Relaxed structures: V3C

One point defect at a time was put into V3C: C vacancy; V vacancy (15-fold site); C interstitial. The perfect cell has 32 atoms. Its lattice was held, and the atoms relaxed.

A neutral C vacancy in V3C (Pmmn), 32-atom cell, relaxed in r2SCAN:
{"group": "Amm2", "cell": {"a": 7.871, "b": 8.368, "c": 11.19}, "sites": [["C", "2b", 0.5, 0, 0.0259], ["C", "2b", 0.5, 0, 0.2811], ["C", "2b", 0.5, 0, 0.5366], ["C", "4d", 0, 0.2499, 0.2191], ["C", "4d", 0, 0.2499, 0.9692], ["V", "2a", 0, 0, 0.2348], ["V", "2a", 0, 0, 0.4846], ["V", "2a", 0, 0, 0.7361], ["V", "2a", 0, 0, 0.9838], ["V", "4c", 0.3224, 0, 0.9003], ["V", "4c", 0.325, 0, 0.151], ["V", "4c", 0.3262, 0, 0.4077], ["V", "4c", 0.3311, 0, 0.6661], ["V", "4e", 0.5, 0.246, 0.2605], ["V", "4e", 0.5, 0.2494, 0.012], ["V", "8f", 0.1755, 0.2475, 0.5959], ["V", "8f", 0.1771, 0.2497, 0.8454]]}

A neutral C vacancy in V3C (Pmmn), 32-atom cell, relaxed in PBEsol:
{"group": "Amm2", "cell": {"a": 7.827, "b": 8.294, "c": 11.126}, "sites": [["C", "2b", 0.5, 0, 0.0263], ["C", "2b", 0.5, 0, 0.2819], ["C", "2b", 0.5, 0, 0.5374], ["C", "4d", 0, 0.2499, 0.2186], ["C", "4d", 0, 0.2499, 0.9686], ["V", "2a", 0, 0, 0.2345], ["V", "2a", 0, 0, 0.4845], ["V", "2a", 0, 0, 0.7357], ["V", "2a", 0, 0, 0.9837], ["V", "4c", 0.3222, 0, 0.9005], ["V", "4c", 0.3248, 0, 0.1518], ["V", "4c", 0.3258, 0, 0.4086], ["V", "4c", 0.3299, 0, 0.6664], ["V", "4e", 0.5, 0.2463, 0.2608], ["V", "4e", 0.5, 0.2495, 0.0123], ["V", "8f", 0.1761, 0.2475, 0.5953], ["V", "8f", 0.1776, 0.2499, 0.8448]]}

A neutral V vacancy (15-fold site) in V3C (Pmmn), 32-atom cell, relaxed in r2SCAN:
31
Lattice="-4.184 0 -5.5949 4.184 0 -5.5949 0 -7.8712 0" pbc="T T T"
V 0 -0.078 -11.133
V 0 -2.633 -10.093
C 0 -4.132 -8.804
V 0 -0.068 -8.179
C -2.093 -7.844 -8.098
C 2.093 -7.844 -8.098
V 0 -5.31 -7.285
V 0 -2.578 -7.317
V -2.07 -6.48 -6.717
V 2.07 -6.48 -6.717
V -2.081 -1.378 -6.683
V 2.081 -1.378 -6.683
C 0 -3.944 -5.894
V -2.141 -3.931 -5.735
V 2.141 -3.931 -5.735
V 0 -7.85 -5.381
C -2.125 -7.824 -5.278
C 2.125 -7.824 -5.278
V 0 -5.31 -4.462
V 0 -2.544 -4.504
V -2.277 -6.45 -3.9
V 2.277 -6.45 -3.9
V -2.105 -1.367 -3.891
V 2.105 -1.367 -3.891
C 0 -3.932 -3.094
V -2.132 -3.897 -2.915
V 2.132 -3.897 -2.915
V 0 -7.865 -2.666
V 0 -2.52 -1.717
V 0 -5.29 -1.646
C 0 -3.961 -0.313

A neutral V vacancy (15-fold site) in V3C (Pmmn), 32-atom cell, relaxed in PBEsol:
31
Lattice="-4.1469 0 -5.563 4.1469 0 -5.563 0 -7.8267 0" pbc="T T T"
V 0 -0.065 -11.058
V 0 -2.601 -10.044
C 0 -4.133 -8.785
V 0 -0.074 -8.124
C -2.075 -7.797 -8.046
C 2.075 -7.797 -8.046
V 0 -5.291 -7.25
V 0 -2.578 -7.303
V -2.054 -6.438 -6.67
V 2.054 -6.438 -6.67
V -2.062 -1.372 -6.639
V 2.062 -1.372 -6.639
C 0 -3.921 -5.871
V -2.116 -3.904 -5.706
V 2.116 -3.904 -5.706
V 0 -7.801 -5.348
C -2.102 -7.782 -5.241
C 2.102 -7.782 -5.241
V 0 -2.524 -4.486
V 0 -5.282 -4.445
V -2.272 -6.404 -3.871
V 2.272 -6.404 -3.871
V -2.085 -1.361 -3.862
V 2.085 -1.361 -3.862
C 0 -3.906 -3.082
V -2.105 -3.877 -2.901
V 2.105 -3.877 -2.901
V 0 -7.818 -2.647
V 0 -2.503 -1.704
V 0 -5.264 -1.645
C 0 -3.957 -0.296

A neutral C interstitial in V3C (Pmmn), 32-atom cell, relaxed in r2SCAN:
33
Lattice="-4.184 0 -5.5949 4.184 0 -5.5949 0 -7.8712 0" pbc="T T T"
V -0.002 -0.024 -10.995
V 0.088 -5.296 -10.197
V -0.011 -2.544 -10.155
C 0.013 -3.934 -8.783
V -0.013 -0.001 -8.201
C -2.076 -7.791 -8.029
C 2.108 -0.178 -7.965
V 0.019 -5.323 -7.366
V 0.033 -2.543 -7.376
V 2.108 -6.528 -6.679
V -2.076 -1.347 -6.715
V 2.108 -1.453 -6.585
V -2.076 -6.46 -6.521
C 0.054 -3.911 -6
V -2.076 -3.721 -5.94
V 2.108 -3.952 -5.81
V 0.033 -0.024 -5.4
C 2.108 -7.863 -5.224
C -2.076 -0.107 -5.224
C -2.076 -5.181 -4.779
V -0.057 -5.296 -4.602
V 0.042 -2.544 -4.56
V 2.108 -6.463 -3.876
V -2.076 -1.491 -3.867
V 2.108 -1.365 -3.843
V -2.076 -6.739 -3.741
C 0.018 -3.934 -3.188
V -2.076 -4.013 -3.074
V 2.108 -3.94 -3.049
V 0.044 -0.001 -2.606
V 0.012 -5.323 -1.772
V -0.002 -2.543 -1.781
C -0.022 -3.911 -0.405

A neutral C interstitial in V3C (Pmmn), 32-atom cell, relaxed in PBEsol:
33
Lattice="-4.1469 0 -5.563 4.1469 0 -5.563 0 -7.8267 0" pbc="T T T"
V 0 -0.025 -10.929
V 0.085 -5.267 -10.147
V -0.011 -2.526 -10.109
C 0.013 -3.912 -8.742
V -0.011 -0.001 -8.15
C -2.058 -7.748 -7.974
C 2.089 -0.176 -7.905
V 0.019 -5.295 -7.335
V 0.035 -2.524 -7.346
V -2.058 -1.344 -6.666
V 2.089 -6.489 -6.628
V -2.058 -6.425 -6.474
V 2.089 -1.451 -6.532
C 0.048 -3.889 -5.976
V -2.058 -3.698 -5.916
V 2.089 -3.928 -5.781
V 0.031 -0.025 -5.366
C 2.089 -7.82 -5.184
C -2.058 -0.106 -5.184
C -2.058 -5.155 -4.761
V -0.054 -5.267 -4.584
V 0.041 -2.526 -4.546
V 2.089 -6.423 -3.843
V -2.058 -1.484 -3.83
V 2.089 -1.361 -3.808
V -2.058 -6.697 -3.709
C 0.018 -3.912 -3.179
V -2.058 -3.997 -3.067
V 2.089 -3.917 -3.034
V 0.042 -0.001 -2.587
V 0.012 -5.295 -1.772
V -0.004 -2.524 -1.783
C -0.018 -3.889 -0.413
